Relaxed structures: CdSnAs2

In CdSnAs2, one Sn atom in 10 was replaced by Si or Pb. All runs used one cell of 40 atoms, in which the atoms and the lattice relaxed.

CdSnAs2 (I-42d), relaxed in SOGGA (VASP):
{"group": "I-42d", "cell": {"a": 6.097, "c": 11.928}, "sites": [["As", "8d", 0.2486, 0.25, 0.625], ["Cd", "4a", 0, 0, 0], ["Sn", "4b", 0, 0, 0.5]]}

CdSnAs2 (I-42d), relaxed in r2SCAN+SOC (our DFT code):
{"group": "I-42d", "cell": {"a": 6.149, "c": 12.015}, "sites": [["As", "8d", 0.2456, 0.25, 0.625], ["Cd", "4a", 0, 0, 0], ["Sn", "4b", 0, 0, 0.5]]}

CdSnAs2 (started in I-42d), relaxed in HISS+SOC (our DFT code) (doubtful: the k-mesh, or the interpolation on it, may be too coarse):
{"group": "I-4", "cell": {"a": 6.095, "c": 11.952}, "sites": [["As", "8g", 0.2432, 0.7499, 0.375], ["Cd", "2a", 0, 0, 0], ["Cd", "2d", 0, 0.5, 0.75], ["Sn", "2b", 0, 0, 0.5], ["Sn", "2c", 0, 0.5, 0.25]]}

CdSnAs2 (I-42d), relaxed in LDA (CP2K):
{"group": "I-42d", "cell": {"a": 6.058, "c": 11.85}, "sites": [["As", "8d", 0.2474, 0.25, 0.625], ["Cd", "4a", 0, 0, 0], ["Sn", "4b", 0, 0, 0.5]]}

Si substituting for Sn in CdSnAs2 (I-42d), 1 in 10, relaxed in r2SCAN (our DFT code):
{"group": "I-4", "cell": {"a": 13.679, "c": 11.921}, "sites": [["As", "8g", 0.0474, 0.6367, 0.1382], ["As", "8g", 0.0502, 0.6509, 0.6233], ["As", "8g", 0.051, 0.1506, 0.8773], ["As", "8g", 0.0514, 0.1503, 0.3733], ["As", "8g", 0.2443, 0.7468, 0.8778], ["Cd", "2b", 0, 0, 0.5], ["Cd", "2d", 0, 0.5, 0.75], ["Cd", "8g", 0.098, 0.3017, 0.0068], ["Cd", "8g", 0.1016, 0.7971, 0.2509], ["Si", "2c", 0, 0.5, 0.25], ["Sn", "2a", 0, 0, 0], ["Sn", "8g", 0.0974, 0.303, 0.4947], ["Sn", "8g", 0.0977, 0.7995, 0.7506]]}

Si substituting for Sn in CdSnAs2 (I-42d), 1 in 10, relaxed in PBEsol (our DFT code):
{"group": "I-4", "cell": {"a": 13.616, "c": 11.879}, "sites": [["As", "8g", 0.0468, 0.6379, 0.138], ["As", "8g", 0.0499, 0.1497, 0.3734], ["As", "8g", 0.0509, 0.6496, 0.6235], ["As", "8g", 0.0527, 0.1512, 0.8773], ["As", "8g", 0.2456, 0.7476, 0.8777], ["Cd", "2b", 0, 0, 0.5], ["Cd", "2d", 0, 0.5, 0.75], ["Cd", "8g", 0.0979, 0.3018, 0.0066], ["Cd", "8g", 0.1016, 0.7967, 0.2508], ["Si", "2c", 0, 0.5, 0.25], ["Sn", "2a", 0, 0, 0], ["Sn", "8g", 0.0975, 0.7998, 0.7507], ["Sn", "8g", 0.0975, 0.3029, 0.495]]}

Si substituting for Sn in CdSnAs2 (I-42d), 1 in 10, relaxed in SOGGA (VASP):
{"group": "I-4", "cell": {"a": 13.577, "c": 11.833}, "sites": [["As", "8g", 0.047, 0.638, 0.1381], ["As", "8g", 0.0499, 0.1497, 0.3733], ["As", "8g", 0.051, 0.6497, 0.6234], ["As", "8g", 0.0528, 0.1512, 0.8774], ["As", "8g", 0.2454, 0.7476, 0.8778], ["Cd", "2b", 0, 0, 0.5], ["Cd", "2d", 0, 0.5, 0.75], ["Cd", "8g", 0.0977, 0.3018, 0.0069], ["Cd", "8g", 0.1018, 0.7967, 0.2509], ["Si", "2c", 0, 0.5, 0.25], ["Sn", "2a", 0, 0, 0], ["Sn", "8g", 0.0973, 0.7998, 0.7506], ["Sn", "8g", 0.0975, 0.3029, 0.4949]]}

Si substituting for Sn in CdSnAs2 (I-42d), 1 in 10, relaxed in r2SCAN+SOC (our DFT code):
{"group": "I-4", "cell": {"a": 13.691, "c": 11.917}, "sites": [["As", "8g", 0.0473, 0.6368, 0.138], ["As", "8g", 0.0502, 0.6508, 0.6234], ["As", "8g", 0.0512, 0.1506, 0.8772], ["As", "8g", 0.0513, 0.1503, 0.3734], ["As", "8g", 0.2445, 0.7469, 0.8777], ["Cd", "2b", 0, 0, 0.5], ["Cd", "2d", 0, 0.5, 0.75], ["Cd", "8g", 0.098, 0.3017, 0.0066], ["Cd", "8g", 0.1015, 0.7969, 0.2509], ["Si", "2c", 0, 0.5, 0.25], ["Sn", "2a", 0, 0, 0], ["Sn", "8g", 0.0975, 0.303, 0.4948], ["Sn", "8g", 0.0977, 0.7995, 0.7506]]}

Si substituting for Sn in CdSnAs2 (I-42d), 1 in 10, relaxed in HSE06 (our DFT code) (doubtful: the k-mesh, or the interpolation on it, may be too coarse):
{"group": "I-4", "cell": {"a": 13.657, "c": 11.943}, "sites": [["As", "8g", 0.0477, 0.6365, 0.1379], ["As", "8g", 0.0499, 0.6514, 0.6234], ["As", "8g", 0.0504, 0.1504, 0.8772], ["As", "8g", 0.052, 0.1505, 0.3734], ["As", "8g", 0.244, 0.7467, 0.8779], ["Cd", "2b", 0, 0, 0.5], ["Cd", "2d", 0, 0.5, 0.75], ["Cd", "8g", 0.0981, 0.3018, 0.0064], ["Cd", "8g", 0.1016, 0.7973, 0.2511], ["Si", "2c", 0, 0.5, 0.25], ["Sn", "2a", 0, 0, 0], ["Sn", "8g", 0.0974, 0.303, 0.4948], ["Sn", "8g", 0.0978, 0.7995, 0.7506]]}

Si substituting for Sn in CdSnAs2 (I-42d), 1 in 10, relaxed in HISS+SOC (our DFT code) (doubtful: the k-mesh, or the interpolation on it, may be too coarse):
{"group": "I-4", "cell": {"a": 13.582, "c": 11.855}, "sites": [["As", "8g", 0.0479, 0.6364, 0.1374], ["As", "8g", 0.0496, 0.6518, 0.6234], ["As", "8g", 0.0499, 0.1502, 0.8772], ["As", "8g", 0.0524, 0.1506, 0.3733], ["As", "8g", 0.2439, 0.7465, 0.8778], ["Cd", "2b", 0, 0, 0.5], ["Cd", "2d", 0, 0.5, 0.75], ["Cd", "8g", 0.0982, 0.3017, 0.0062], ["Cd", "8g", 0.1014, 0.7973, 0.2508], ["Si", "2c", 0, 0.5, 0.25], ["Sn", "2a", 0, 0, 0], ["Sn", "8g", 0.0976, 0.3028, 0.4948], ["Sn", "8g", 0.0979, 0.7993, 0.7507]]}

Si substituting for Sn in CdSnAs2 (I-42d), 1 in 10, relaxed in LDA (CP2K):
{"group": "I-4", "cell": {"a": 13.494, "c": 11.762}, "sites": [["As", "8g", 0.0474, 0.6382, 0.1368], ["As", "8g", 0.0505, 0.1501, 0.3736], ["As", "8g", 0.0505, 0.6503, 0.6236], ["As", "8g", 0.0518, 0.1508, 0.877], ["As", "8g", 0.2455, 0.7477, 0.8774], ["Cd", "2b", 0, 0, 0.5], ["Cd", "2d", 0, 0.5, 0.75], ["Cd", "8g", 0.0979, 0.3016, 0.0059], ["Cd", "8g", 0.1014, 0.7969, 0.2506], ["Si", "2c", 0, 0.5, 0.25], ["Sn", "2a", 0, 0, 0], ["Sn", "8g", 0.0977, 0.3026, 0.4955], ["Sn", "8g", 0.0978, 0.7999, 0.7505]]}

Pb substituting for Sn in CdSnAs2 (I-42d), 1 in 10, relaxed in r2SCAN (our DFT code):
{"group": "I-4", "cell": {"a": 13.778, "c": 12.04}, "sites": [["As", "8g", 0.0472, 0.1486, 0.8743], ["As", "8g", 0.0486, 0.6523, 0.6258], ["As", "8g", 0.0518, 0.1512, 0.3755], ["As", "8g", 0.0522, 0.6522, 0.1199], ["As", "8g", 0.2497, 0.7501, 0.8739], ["Cd", "2b", 0, 0, 0.5], ["Cd", "2d", 0, 0.5, 0.75], ["Cd", "8g", 0.0994, 0.8006, 0.2493], ["Cd", "8g", 0.1007, 0.2998, 0.9977], ["Pb", "2c", 0, 0.5, 0.25], ["Sn", "2a", 0, 0, 0], ["Sn", "8g", 0.1008, 0.8003, 0.7499], ["Sn", "8g", 0.101, 0.2989, 0.5019]]}

Pb substituting for Sn in CdSnAs2 (I-42d), 1 in 10, relaxed in PBEsol (our DFT code):
{"group": "I-4", "cell": {"a": 13.687, "c": 12.007}, "sites": [["As", "8g", 0.0485, 0.1494, 0.8744], ["As", "8g", 0.0492, 0.6509, 0.6257], ["As", "8g", 0.0505, 0.1504, 0.3754], ["As", "8g", 0.0514, 0.6534, 0.1202], ["As", "8g", 0.2489, 0.7493, 0.3739], ["Cd", "2b", 0, 0, 0.5], ["Cd", "2d", 0, 0.5, 0.75], ["Cd", "8g", 0.0993, 0.8007, 0.2492], ["Cd", "8g", 0.1008, 0.2998, 0.9979], ["Pb", "2c", 0, 0.5, 0.25], ["Sn", "2a", 0, 0, 0], ["Sn", "8g", 0.1009, 0.8002, 0.7499], ["Sn", "8g", 0.1011, 0.2989, 0.5017]]}

Pb substituting for Sn in CdSnAs2 (I-42d), 1 in 10, relaxed in SOGGA (VASP):
{"group": "I-4", "cell": {"a": 13.649, "c": 11.962}, "sites": [["As", "8g", 0.0485, 0.1493, 0.8744], ["As", "8g", 0.0491, 0.651, 0.6257], ["As", "8g", 0.0506, 0.1505, 0.3755], ["As", "8g", 0.0514, 0.6533, 0.1202], ["As", "8g", 0.249, 0.7493, 0.3738], ["Cd", "2b", 0, 0, 0.5], ["Cd", "2d", 0, 0.5, 0.75], ["Cd", "8g", 0.0993, 0.8007, 0.2493], ["Cd", "8g", 0.1009, 0.2998, 0.9978], ["Pb", "2c", 0, 0.5, 0.25], ["Sn", "2a", 0, 0, 0], ["Sn", "8g", 0.1009, 0.8002, 0.7499], ["Sn", "8g", 0.1011, 0.2989, 0.5018]]}

Pb substituting for Sn in CdSnAs2 (I-42d), 1 in 10, relaxed in r2SCAN+SOC (our DFT code):
{"group": "I-4", "cell": {"a": 13.764, "c": 12.05}, "sites": [["As", "8g", 0.0473, 0.1487, 0.8744], ["As", "8g", 0.0486, 0.6522, 0.6257], ["As", "8g", 0.0517, 0.1511, 0.3754], ["As", "8g", 0.052, 0.652, 0.1202], ["As", "8g", 0.2497, 0.75, 0.8739], ["Cd", "2b", 0, 0, 0.5], ["Cd", "2d", 0, 0.5, 0.75], ["Cd", "8g", 0.0994, 0.8006, 0.2493], ["Cd", "8g", 0.1008, 0.2998, 0.9978], ["Pb", "2c", 0, 0.5, 0.25], ["Sn", "2a", 0, 0, 0], ["Sn", "8g", 0.1008, 0.8003, 0.7499], ["Sn", "8g", 0.101, 0.2989, 0.5017]]}

Pb substituting for Sn in CdSnAs2 (I-42d), 1 in 10, relaxed in HSE06 (our DFT code) (doubtful: the k-mesh, or the interpolation on it, may be too coarse):
{"group": "I-4", "cell": {"a": 13.615, "c": 12.084}, "sites": [["As", "8g", 0.0468, 0.1478, 0.8742], ["As", "8g", 0.048, 0.6535, 0.626], ["As", "8g", 0.0516, 0.6508, 0.1199], ["As", "8g", 0.0529, 0.1516, 0.3756], ["As", "8g", 0.2484, 0.7495, 0.8743], ["Cd", "2b", 0, 0, 0.5], ["Cd", "2d", 0, 0.5, 0.75], ["Cd", "8g", 0.0991, 0.7999, 0.2498], ["Cd", "8g", 0.1014, 0.2996, 0.9966], ["Pb", "2c", 0, 0.5, 0.25], ["Sn", "2a", 0, 0, 0], ["Sn", "8g", 0.1006, 0.8005, 0.7502], ["Sn", "8g", 0.1009, 0.2991, 0.5015]]}

Pb substituting for Sn in CdSnAs2 (I-42d), 1 in 10, relaxed in HISS+SOC (our DFT code) (doubtful: the k-mesh, or the interpolation on it, may be too coarse):
{"group": "I-4", "cell": {"a": 13.584, "c": 12.019}, "sites": [["As", "8g", 0.0466, 0.1481, 0.8745], ["As", "8g", 0.0482, 0.6533, 0.6257], ["As", "8g", 0.052, 0.6504, 0.1207], ["As", "8g", 0.0529, 0.1516, 0.3755], ["As", "8g", 0.2481, 0.7493, 0.8743], ["Cd", "2b", 0, 0, 0.5], ["Cd", "2d", 0, 0.5, 0.75], ["Cd", "8g", 0.0994, 0.8002, 0.2497], ["Cd", "8g", 0.101, 0.2997, 0.9978], ["Pb", "2c", 0, 0.5, 0.25], ["Sn", "2a", 0, 0, 0], ["Sn", "8g", 0.1005, 0.8004, 0.75], ["Sn", "8g", 0.1007, 0.2992, 0.5014]]}

Pb substituting for Sn in CdSnAs2 (I-42d), 1 in 10, relaxed in LDA (CP2K):
{"group": "I-4", "cell": {"a": 13.555, "c": 11.881}, "sites": [["As", "8g", 0.0482, 0.1492, 0.8746], ["As", "8g", 0.049, 0.6514, 0.6256], ["As", "8g", 0.0511, 0.1507, 0.3753], ["As", "8g", 0.0514, 0.6519, 0.1213], ["As", "8g", 0.2498, 0.2501, 0.1258], ["Cd", "2b", 0, 0, 0.5], ["Cd", "2d", 0, 0.5, 0.75], ["Cd", "8g", 0.0994, 0.8005, 0.2495], ["Cd", "8g", 0.1006, 0.2999, 0.9983], ["Pb", "2c", 0, 0.5, 0.25], ["Sn", "2a", 0, 0, 0], ["Sn", "8g", 0.1007, 0.8002, 0.7499], ["Sn", "8g", 0.1008, 0.2992, 0.5013]]}
